Relaxed structures: NaTlO2

Biaxial strain was applied to NaTlO2 in the (0001) plane. Positive strain is tensile. The atoms and the rest of the lattice relaxed, so that the only stress is the imposed one.

NaTlO2 (R-3m), relaxed in PBEsol+D3(BJ) (SIESTA):
{"group": "R-3m", "cell": {"a": 3.358, "c": 16.253}, "sites": [["Na", "3b", 0, 0, 0.5], ["O", "6c", 0, 0, 0.2563], ["Tl", "3a", 0, 0, 0]]}

NaTlO2 (R-3m), -1% biaxial strain in the (0001) plane, relaxed in PBEsol (VASP):
{"group": "R-3m", "cell": {"a": 3.334, "c": 16.605}, "sites": [["Na", "3b", 0, 0, 0.5], ["O", "6c", 0, 0, 0.2577], ["Tl", "3a", 0, 0, 0]]}

NaTlO2 (R-3m), -1% biaxial strain in the (0001) plane, relaxed in PBEsol+D3(BJ) (SIESTA):
{"group": "R-3m", "cell": {"a": 3.324, "c": 16.383}, "sites": [["Na", "3b", 0, 0, 0.5], ["O", "6c", 0, 0, 0.256], ["Tl", "3a", 0, 0, 0]]}

NaTlO2 (R-3m), -2% biaxial strain in the (0001) plane, relaxed in PBEsol (VASP):
{"group": "R-3m", "cell": {"a": 3.3, "c": 16.736}, "sites": [["Na", "3b", 0, 0, 0.5], ["O", "6c", 0, 0, 0.2574], ["Tl", "3a", 0, 0, 0]]}

NaTlO2 (R-3m), -2% biaxial strain in the (0001) plane, relaxed in PBEsol+D3(BJ) (SIESTA):
{"group": "R-3m", "cell": {"a": 3.291, "c": 16.52}, "sites": [["Na", "3b", 0, 0, 0.5], ["O", "6c", 0, 0, 0.2556], ["Tl", "3a", 0, 0, 0]]}

NaTlO2 (R-3m), -3% biaxial strain in the (0001) plane, relaxed in PBEsol (VASP):
{"group": "R-3m", "cell": {"a": 3.267, "c": 16.861}, "sites": [["Na", "3b", 0, 0, 0.5], ["O", "6c", 0, 0, 0.257], ["Tl", "3a", 0, 0, 0]]}

NaTlO2 (R-3m), -3% biaxial strain in the (0001) plane, relaxed in PBEsol+D3(BJ) (SIESTA):
{"group": "R-3m", "cell": {"a": 3.257, "c": 16.643}, "sites": [["Na", "3b", 0, 0, 0.5], ["O", "6c", 0, 0, 0.2553], ["Tl", "3a", 0, 0, 0]]}

NaTlO2 (R-3m), -3% biaxial strain in the (0001) plane, other dimensions held, relaxed in PBEsol (VASP):
{"group": "R-3m", "cell": {"a": 3.267, "c": 16.48}, "sites": [["Na", "3b", 0, 0, 0.5], ["O", "6c", 0, 0, 0.256], ["Tl", "3a", 0, 0, 0]]}

NaTlO2 (R-3m), -3% biaxial strain in the (0001) plane, other dimensions held, relaxed in PBEsol+D3(BJ) (SIESTA):
{"group": "R-3m", "cell": {"a": 3.257, "c": 16.254}, "sites": [["Na", "3b", 0, 0, 0.5], ["O", "6c", 0, 0, 0.2543], ["Tl", "3a", 0, 0, 0]]}
